Relaxed structures: ZnF2

Films of ZnF2 with (001) faces were cut to different thicknesses. Each has the bulk's composition, and bare surfaces. The in-plane lattice was held at the bulk's, and all atoms relaxed.

ZnF2 (P42/mnm), relaxed in r2SCAN (VASP):
{"group": "P4_2/mnm", "cell": {"a": 4.707, "c": 3.138}, "sites": [["F", "4f", 0.1968, 0.8032, 0.5], ["Zn", "2a", 0, 0, 0]]}

ZnF2 (P42/mnm), relaxed in LDA (SIESTA):
{"group": "P4_2/mnm", "cell": {"a": 4.617, "c": 3.124}, "sites": [["F", "4f", 0.1961, 0.8039, 0.5], ["Zn", "2a", 0, 0, 0]]}

The (001) surface of ZnF2 (P42/mnm), 4.7 Å film, relaxed in r2SCAN (VASP):
9
Lattice="4.7074 0 0 0 4.7074 0 0 0 16.1384" pbc="T T F"
F 3.665 1.042 6.489
F 1.042 3.665 6.489
Zn 2.354 2.354 6.616
Zn 0 0 8.069
F 1.363 1.363 8.069
F 3.344 3.344 8.069
Zn 2.354 2.354 9.522
F 3.665 1.042 9.65
F 1.042 3.665 9.65

The (001) surface of ZnF2 (P42/mnm), 4.7 Å film, relaxed in PBEsol (VASP):
9
Lattice="4.721 0 0 0 4.721 0 0 0 16.1384" pbc="T T F"
F 3.668 1.053 6.477
F 1.053 3.668 6.477
Zn 2.361 2.361 6.617
Zn 0 0 8.069
F 1.359 1.359 8.069
F 3.362 3.362 8.069
Zn 2.361 2.361 9.522
F 3.668 1.053 9.661
F 1.053 3.668 9.661

The (001) surface of ZnF2 (P42/mnm), 4.7 Å film, relaxed in LDA (SIESTA):
9
Lattice="4.6169 0 0 0 4.6169 0 0 0 16.1384" pbc="T T F"
F 3.609 1.008 6.486
F 1.008 3.609 6.486
Zn 2.308 2.308 6.621
Zn 0 0 8.069
F 1.344 1.344 8.069
F 3.272 3.272 8.069
Zn 2.308 2.308 9.518
F 3.609 1.008 9.652
F 1.008 3.609 9.652

The (001) surface of ZnF2 (P42/mnm), 6.3 Å film, relaxed in r2SCAN (VASP):
12
Lattice="4.7074 0 0 0 4.7074 0 0 0 17.7075" pbc="T T F"
F 3.657 1.05 6.439
F 1.05 3.657 6.439
Zn 2.354 2.354 6.807
Zn 0 0 7.808
F 1.371 1.371 8.197
F 3.337 3.337 8.197
F 3.725 0.983 9.511
F 0.983 3.725 9.511
Zn 2.354 2.354 9.9
Zn 0 0 10.901
F 1.303 1.303 11.268
F 3.404 3.404 11.268

The (001) surface of ZnF2 (P42/mnm), 6.3 Å film, relaxed in PBEsol (VASP):
12
Lattice="4.721 0 0 0 4.721 0 0 0 17.7075" pbc="T T F"
F 3.661 1.06 6.426
F 1.06 3.661 6.426
Zn 2.361 2.361 6.823
Zn 0 0 7.785
F 1.366 1.366 8.199
F 3.355 3.355 8.199
F 3.727 0.994 9.509
F 0.994 3.727 9.509
Zn 2.361 2.361 9.923
Zn 0 0 10.885
F 1.301 1.301 11.281
F 3.42 3.42 11.281

The (001) surface of ZnF2 (P42/mnm), 6.3 Å film, relaxed in LDA (SIESTA):
12
Lattice="4.6169 0 0 0 4.6169 0 0 0 17.7075" pbc="T T F"
F 3.596 1.021 6.438
F 1.021 3.596 6.438
Zn 2.308 2.308 6.829
Zn 0 0 7.818
F 1.353 1.353 8.227
F 3.264 3.264 8.227
F 3.661 0.956 9.48
F 0.956 3.661 9.48
Zn 2.308 2.308 9.889
Zn 0 0 10.878
F 1.287 1.287 11.27
F 3.33 3.33 11.27

The (001) surface of ZnF2 (P42/mnm), 7.8 Å film, relaxed in r2SCAN (VASP):
15
Lattice="4.7074 0 0 0 4.7074 0 0 0 19.2767" pbc="T T F"
F 3.67 1.037 6.475
F 1.037 3.67 6.475
Zn 2.354 2.354 6.669
Zn 0 0 7.972
F 1.39 1.39 8.116
F 3.318 3.318 8.116
F 3.777 0.93 9.638
Zn 2.354 2.354 9.638
F 0.93 3.777 9.638
F 1.39 1.39 11.161
F 3.318 3.318 11.161
Zn 0 0 11.305
Zn 2.354 2.354 12.608
F 3.67 1.037 12.802
F 1.037 3.67 12.802

The (001) surface of ZnF2 (P42/mnm), 7.8 Å film, relaxed in PBEsol (VASP):
15
Lattice="4.721 0 0 0 4.721 0 0 0 19.2767" pbc="T T F"
F 3.676 1.045 6.466
F 1.045 3.676 6.466
Zn 2.361 2.361 6.671
Zn 0 0 7.969
F 1.391 1.391 8.118
F 3.33 3.33 8.118
F 3.789 0.933 9.638
Zn 2.361 2.361 9.638
F 0.933 3.789 9.638
F 1.391 1.391 11.159
F 3.33 3.33 11.159
Zn 0 0 11.308
Zn 2.361 2.361 12.605
F 3.676 1.045 12.811
F 1.045 3.676 12.811

The (001) surface of ZnF2 (P42/mnm), 7.8 Å film, relaxed in LDA (SIESTA):
15
Lattice="4.6169 0 0 0 4.6169 0 0 0 19.2767" pbc="T T F"
F 3.612 1.005 6.476
F 1.005 3.612 6.476
Zn 2.308 2.308 6.682
Zn 0 0 7.983
F 1.368 1.368 8.129
F 3.249 3.249 8.129
F 3.712 0.905 9.638
Zn 2.308 2.308 9.638
F 0.905 3.712 9.638
F 1.368 1.368 11.148
F 3.249 3.249 11.148
Zn 0 0 11.293
Zn 2.308 2.308 12.594
F 3.612 1.005 12.801
F 1.005 3.612 12.801
